Computed properties of NbWSe3Te (P3m1)

The starting structure is that of WSe2 (P6_3/mmc), with 1/2 of the W replaced by Nb and 1/4 of the Se replaced by Te in one ordered arrangement.

Method
rVV10: plane-wave DFT, gave the structure

Computing times, on virtual CPUs of a shared Intel Xeon (Granite Rapids) server
Method | k-points | One run
rVV10 | 13×13×3 | 62 s on 2 CPUs
r2SCAN | 13×13×3 | 1.7 min on 1 CPU
One run is the wall time to compute the 6-atom cell from scratch, at fixed geometry with those k-points, plus any analysis of its bands, orbitals and charges, which differs between methods.

The density of states is a broadened average over interpolated bands, and can be 20% or more from the value at the Fermi level itself. The orbitals' densities at the program's own Fermi level add up to more than the rVV10 density of states. Two such values in three are over 10% too low, and some by half. The geometry comes from the rVV10 functional, which tends to make lattice constants too large, by up to about 3%.

Properties
Formation energy (eV/atom): rVV10 gives −0.478
Bulk modulus (GPa): rVV10 gives 45
Density of states within 0.4 eV of E_F (states/eV per atom): rVV10 gives 0.47
Shear modulus (GPa): rVV10 gives 23

Structure
data_NbWSe3Te
_symmetry_space_group_name_H-M 'P3m1'
_symmetry_Int_Tables_number 156
_cell_length_a 3.477
_cell_length_b 3.477
_cell_length_c 13.421
_cell_angle_alpha 90
_cell_angle_beta 90
_cell_angle_gamma 120
loop_
_atom_site_label
_atom_site_fract_x
_atom_site_fract_y
_atom_site_fract_z
Se1 0 0 0.133
Se2 0.3333 0.6667 0.6117
Se3 0 0 0.3793
Nb1 0 0 0.736
Te1 0.3333 0.6667 0.8837
W1 0.3333 0.6667 0.2563